Relaxed structures: Nb3WSi2C6

In Nb3WSi2C6, one Nb atom in 9 (site 1 of 3) was replaced by Mo, Hf or Ta. All runs used one cell of 36 atoms, in which the atoms and the lattice relaxed.

Mo substituting for Nb (site 1 of 3) in Nb3WSi2C6 (P3m1), 1 in 9, relaxed in r2SCAN:
{"group": "P31m", "cell": {"a": 5.579, "c": 16.854}, "sites": [["C", "1a", 0, 0, 0.2213], ["C", "1a", 0, 0, 0.5373], ["C", "2b", "1/3", "2/3", 0.2169], ["C", "2b", "1/3", "2/3", 0.536], ["C", "3c", 0, 0.3242, 0.3904], ["C", "3c", 0, 0.3333, 0.8604], ["C", "3c", 0, 0.6662, 0.7126], ["C", "3c", 0, 0.6662, 0.0393], ["Mo", "1a", 0, 0, 0.3372], ["Nb", "2b", "1/3", "2/3", 0.3379], ["Nb", "3c", 0, 0.3332, 0.9918], ["Nb", "3c", 0, 0.6672, 0.1646], ["Si", "3c", 0, 0.3322, 0.5032], ["Si", "3c", 0, 0.6665, 0.8295], ["W", "1a", 0, 0, 0.6623], ["W", "2b", "1/3", "2/3", 0.6618]]}

Mo substituting for Nb (site 1 of 3) in Nb3WSi2C6 (P3m1), 1 in 9, relaxed in PBEsol:
{"group": "P31m", "cell": {"a": 5.543, "c": 16.83}, "sites": [["C", "1a", 0, 0, 0.4624], ["C", "1a", 0, 0, 0.7784], ["C", "2b", "1/3", "2/3", 0.4635], ["C", "2b", "1/3", "2/3", 0.7836], ["C", "3c", 0, 0.3339, 0.2869], ["C", "3c", 0, 0.334, 0.9605], ["C", "3c", 0, 0.6667, 0.1391], ["C", "3c", 0, 0.6754, 0.6097], ["Mo", "1a", 0, 0, 0.6628], ["Nb", "2b", "1/3", "2/3", 0.6629], ["Nb", "3c", 0, 0.3318, 0.836], ["Nb", "3c", 0, 0.667, 0.009], ["Si", "3c", 0, 0.3335, 0.1699], ["Si", "3c", 0, 0.6675, 0.4966], ["W", "1a", 0, 0, 0.3379], ["W", "2b", "1/3", "2/3", 0.3384]]}

Hf substituting for Nb (site 1 of 3) in Nb3WSi2C6 (P3m1), 1 in 9, relaxed in r2SCAN:
{"group": "P31m", "cell": {"a": 5.623, "c": 16.818}, "sites": [["C", "1a", 0, 0, 0.4645], ["C", "1a", 0, 0, 0.7883], ["C", "2b", "1/3", "2/3", 0.4616], ["C", "2b", "1/3", "2/3", 0.7837], ["C", "3c", 0, 0.3313, 0.9609], ["C", "3c", 0, 0.3319, 0.2882], ["C", "3c", 0, 0.6531, 0.6077], ["C", "3c", 0, 0.6666, 0.1401], ["Hf", "1a", 0, 0, 0.6602], ["Nb", "2b", "1/3", "2/3", 0.6618], ["Nb", "3c", 0, 0.3336, 0.8353], ["Nb", "3c", 0, 0.6642, 0.0084], ["Si", "3c", 0, 0.3332, 0.1707], ["Si", "3c", 0, 0.6641, 0.4962], ["W", "1a", 0, 0, 0.3383], ["W", "2b", "1/3", "2/3", 0.3369]]}

Hf substituting for Nb (site 1 of 3) in Nb3WSi2C6 (P3m1), 1 in 9, relaxed in PBEsol:
{"group": "P31m", "cell": {"a": 5.587, "c": 16.79}, "sites": [["C", "1a", 0, 0, 0.2116], ["C", "1a", 0, 0, 0.5357], ["C", "2b", "1/3", "2/3", 0.2157], ["C", "2b", "1/3", "2/3", 0.5388], ["C", "3c", 0, 0.3335, 0.8604], ["C", "3c", 0, 0.348, 0.3922], ["C", "3c", 0, 0.6677, 0.0395], ["C", "3c", 0, 0.6685, 0.7124], ["Hf", "1a", 0, 0, 0.3392], ["Nb", "2b", "1/3", "2/3", 0.3373], ["Nb", "3c", 0, 0.3346, 0.9909], ["Nb", "3c", 0, 0.6662, 0.1641], ["Si", "3c", 0, 0.3358, 0.5041], ["Si", "3c", 0, 0.6669, 0.8301], ["W", "1a", 0, 0, 0.6615], ["W", "2b", "1/3", "2/3", 0.6631]]}

Ta substituting for Nb (site 1 of 3) in Nb3WSi2C6 (P3m1), 1 in 9, relaxed in r2SCAN:
{"group": "P31m", "cell": {"a": 5.603, "c": 16.823}, "sites": [["C", "1a", 0, 0, 0.4632], ["C", "1a", 0, 0, 0.7834], ["C", "2b", "1/3", "2/3", 0.4635], ["C", "2b", "1/3", "2/3", 0.7834], ["C", "3c", 0, 0.3332, 0.9606], ["C", "3c", 0, 0.3335, 0.2878], ["C", "3c", 0, 0.6667, 0.1397], ["C", "3c", 0, 0.6685, 0.6091], ["Nb", "2b", "1/3", "2/3", 0.6623], ["Nb", "3c", 0, 0.3333, 0.8351], ["Nb", "3c", 0, 0.6665, 0.0078], ["Si", "3c", 0, 0.3334, 0.1703], ["Si", "3c", 0, 0.6667, 0.4967], ["Ta", "1a", 0, 0, 0.6621], ["W", "1a", 0, 0, 0.3377], ["W", "2b", "1/3", "2/3", 0.3378]]}

Ta substituting for Nb (site 1 of 3) in Nb3WSi2C6 (P3m1), 1 in 9, relaxed in PBEsol:
{"group": "P31m", "cell": {"a": 5.567, "c": 16.794}, "sites": [["C", "1a", 0, 0, 0.4628], ["C", "1a", 0, 0, 0.7839], ["C", "2b", "1/3", "2/3", 0.463], ["C", "2b", "1/3", "2/3", 0.7837], ["C", "3c", 0, 0.3332, 0.9603], ["C", "3c", 0, 0.3335, 0.2872], ["C", "3c", 0, 0.6667, 0.1392], ["C", "3c", 0, 0.6678, 0.6092], ["Nb", "2b", "1/3", "2/3", 0.6629], ["Nb", "3c", 0, 0.3334, 0.8357], ["Nb", "3c", 0, 0.6665, 0.0086], ["Si", "3c", 0, 0.3334, 0.1696], ["Si", "3c", 0, 0.6667, 0.4964], ["Ta", "1a", 0, 0, 0.6627], ["W", "1a", 0, 0, 0.3379], ["W", "2b", "1/3", "2/3", 0.3379]]}
